Computed properties of Ti4Pt3CoSi8 (Pm)

This crystal was derived from Ti4Pt3NiSi8 (Pm; itself made from PtSi by substitution) by replacing Ni by Co.

PBE: plane-wave DFT, gave the structure
PET-OMat-S: machine-learned potential, relaxed for itself
r2SCAN: meta-GGA DFT, relaxed for itself

Computing times, on virtual CPUs of a shared Intel Xeon (Granite Rapids) server
Method | k-points | One run
PBE | 5×8×3 | 4.8 min on 1 CPU
r2SCAN | 5×8×3 | 2.1 min on 2 CPUs
PET-OMat-S | n/a | 1.6 s on 1 CPU
One run is the wall time to compute the 16-atom cell from scratch, at fixed geometry with those k-points, plus any analysis of its bands, orbitals and charges, which differs between methods.

The density of states is a broadened average over interpolated bands, and can be 20% or more from the value at the Fermi level itself. The properties listed below are for a state with no moment on Co.

Formation energy (eV/atom): PBE gives −0.491, PET-OMat-S gives −0.500, r2SCAN gives −0.481
Volume per atom (Å³): PBE gives 15.27, PET-OMat-S gives 15.29, r2SCAN gives 15.13
Bulk modulus (GPa): PET-OMat-S gives 135
Density of states within 0.4 eV of E_F (states/eV per atom): PBE gives 0.63, r2SCAN gives 0.52

It has no band gap in PBE, and the states at the Fermi level are mainly Ti d and Si p.

At 0 K, PET-OMat-S finds no imaginary vibration in a supercell of 64 atoms.

The crystal is monoclinic (Pm). Its primitive cell in fractional coordinates:
a, b, c = 5.793, 3.61, 11.71 Å; α, β, γ = 90°, 93.79°, 90°
Si 0.8931 0.5 0.3317
Si 0.0139 0 0.1732
Si 0.6365 0.5 0.1251
Si 0.4368 0 0.4134
Si 0.9362 0.5 0.8352
Si 0.1356 0 0.6524
Si 0.6249 0.5 0.5797
Si 0.2684 0 0.8953
Ti 0.3095 0.5 0.2613
Ti 0.7116 0 0.9713
Ti 0.3882 0.5 0.7648
Ti 0.1778 0.5 0.0285
Co 0.66 0 0.2543
Pt 0.2301 0.5 0.5009
Pt 0.7411 0 0.7256
Pt 0.8363 0 0.4873